Relaxed structures: IrO2

Hydrostatic pressure was applied to IrO2. The atoms and the lattice relaxed at each pressure.

IrO2 (P42/mnm), relaxed in vdW-DF2 (SIESTA):
{"group": "P4_2/mnm", "cell": {"a": 4.627, "c": 3.258}, "sites": [["Ir", "2a", 0, 0, 0], ["O", "4f", 0.1918, 0.8082, 0.5]]}

IrO2 (P42/mnm), at 2 GPa, relaxed in PBEsol (VASP):
{"group": "P4_2/mnm", "cell": {"a": 4.472, "c": 3.161}, "sites": [["Ir", "2a", 0, 0, 0], ["O", "4f", 0.191, 0.8089, 0.5]]}

IrO2 (P42/mnm), at 2 GPa, relaxed in vdW-DF2 (SIESTA):
{"group": "P4_2/mnm", "cell": {"a": 4.611, "c": 3.252}, "sites": [["Ir", "2a", 0, 0, 0], ["O", "4f", 0.1918, 0.8082, 0.5]]}

IrO2 (P42/mnm), at 4 GPa, relaxed in PBEsol (VASP):
{"group": "P4_2/mnm", "cell": {"a": 4.46, "c": 3.158}, "sites": [["Ir", "2a", 0, 0, 0], ["O", "4f", 0.191, 0.809, 0.5]]}

IrO2 (P42/mnm), at 4 GPa, relaxed in vdW-DF2 (SIESTA):
{"group": "P4_2/mnm", "cell": {"a": 4.595, "c": 3.247}, "sites": [["Ir", "2a", 0, 0, 0], ["O", "4f", 0.1917, 0.8083, 0.5]]}

IrO2 (P42/mnm), at 8 GPa, relaxed in PBEsol (VASP):
{"group": "P4_2/mnm", "cell": {"a": 4.437, "c": 3.151}, "sites": [["Ir", "2a", 0, 0, 0], ["O", "4f", 0.1908, 0.8092, 0.5]]}

IrO2 (P42/mnm), at 8 GPa, relaxed in vdW-DF2 (SIESTA):
{"group": "P4_2/mnm", "cell": {"a": 4.567, "c": 3.237}, "sites": [["Ir", "2a", 0, 0, 0], ["O", "4f", 0.1915, 0.8085, 0.5]]}
